Ba3SrZr2Pb2O12 (I4mm)

This crystal was derived from Ba2ZrSnO6 (P4/mmm; itself made from BaZrO3 by substitution) by replacing 25% of the Ba by Sr in an ordered pattern, then replacing Sn by Pb.

Method
We optimised the atoms and lattice with plane-wave PBEsol, keeping the symmetry. We then ran the hybrid HSE06 on the result. For comparison we relaxed it with the machine-learned potential SevenNet-0.

Computing times, on virtual CPUs of a shared Intel Xeon (Granite Rapids) server
Method | k-points | One run
PBEsol | 6×6×6 | 2.3 min on 1 CPU
r2SCAN | 6×6×6 | 2.8 min on 4 CPUs
HSE06 | 3×3×3 | 3.8 min on 2 CPUs
SevenNet-0 | n/a | under 1 s on 1 CPU
One run is the wall time to compute the 20-atom cell from scratch, at fixed geometry with those k-points, plus any analysis of its bands, orbitals and charges, which differs between methods.

A machine-learned potential finds that this structure, once disturbed, distorts and gains at least 19 meV per atom. Spin-orbit coupling is left out of the properties listed below, though the crystal holds Pb.

Properties
Method | Band gap (eV) | Formation energy (eV/atom) | Volume per atom (Å³) | Harmonic-mean electron mass (m_e)
PBEsol | 0.70 | −2.551 | 14.97 | 0.219
HSE06 | 1.70 | n/a | n/a | n/a
SevenNet-0 | n/a | −2.483 | 15.75 | n/a

In PBEsol the gap is direct; the valence edge is mainly O p; the conduction edge is mainly Pb s and O p.

Stability
At 0 K, SevenNet-0 finds it unstable, with imaginary vibration at the zone centre (down to 129i cm⁻¹).

Structure
{"space_group": "I4mm (No. 107)", "abc_angstrom": [5.966, 5.966, 16.819], "angles": [90, 90, 90], "sites": [["O", "4b", 0, 0.5, 0.3725], ["O", "8c", 0.2497, 0.2497, 0.249], ["O", "4b", 0, 0.5, 0.128], ["O", "8c", 0.2438, 0.2438, 0.4935], ["Zr", "4b", 0, 0.5, 0.2524], ["Pb", "4b", 0, 0.5, 0.001], ["Sr", "2a", 0, 0, 0.3846], ["Ba", "2a", 0, 0, 0.8758], ["Ba", "2a", 0, 0, 0.1332], ["Ba", "2a", 0, 0, 0.6286]]}